RuIrGe2 (P21)

This crystal was modelled from RuGe (P213) by replacing 50% of the Ru by Ir in an ordered pattern.

Our DFT code relaxed the cell in r2SCAN, with our DFT code's soft PAW datasets, plane waves to 500 eV, Gaussian smearing of 0.1 eV. That geometry also served for the hybrid HSE06 (VASP). A copy was also relaxed with PBEsol (our DFT code) and the machine-learned potential PET-OMat-S.

Computing times, on virtual CPUs of a shared AMD EPYC server
Method | k-points | One run
r2SCAN (our DFT code) | 7×7×7 | 2.3 min on 1 CPU
PBEsol (our DFT code) | 7×7×7 | 1.7 min on 1 CPU
r2SCAN+SOC (our DFT code) | 7×7×7 | 3.2 min on 2 CPUs
HSE06 (VASP) | 6×6×6 | not given
PET-OMat-S | n/a | under 1 s on 1 CPU
One run is the wall time to compute the 8-atom cell from scratch, at fixed geometry with those k-points, plus any analysis of its bands, orbitals and charges, which differs between methods. HSE06 (VASP) takes its exact exchange from every second k-point along each axis.

HSE06 tends to make a metal's bands too wide and its moments too large, so a GGA is often nearer to measurement. The density of states is a broadened average over interpolated bands, and can be 20% or more from the value at the Fermi level itself.

Property | r2SCAN | HSE06 | PBEsol | PET-OMat-S
Formation energy (eV/atom) | −0.194 | n/a | −0.246 | −0.223
Volume per atom (Å³) | 14.86 | n/a | 14.50 | 15.08
Bulk modulus (GPa) | n/a | n/a | n/a | 138
Density of states within 0.4 eV of E_F (states/eV per atom) | 0.56 | 0.43 | 0.60 | n/a

It has no band gap in r2SCAN, and the states at the Fermi level are mainly Ru d and Ir d. It has none in HSE06 either. The hybrid sX-LDA in the program VASP has no result, as it failed a test of convergence.

At 0 K, r2SCAN finds no imaginary vibration at the zone centre.

The crystal is monoclinic (P21). Its primitive cell in fractional coordinates:
a, b, c = 4.93, 4.902, 4.92 Å; α, β, γ = 90°, 89.41°, 90°
Ge 0.6609 0.6683 0.6605
Ge 0.8265 0.3356 0.1731
Ge 0.1735 0.8356 0.3269
Ge 0.3391 0.1683 0.8395
Ru 0.3757 0.3808 0.3877
Ru 0.6243 0.8808 0.1123
Ir 0.1106 0.6154 0.8784
Ir 0.8894 0.1154 0.6216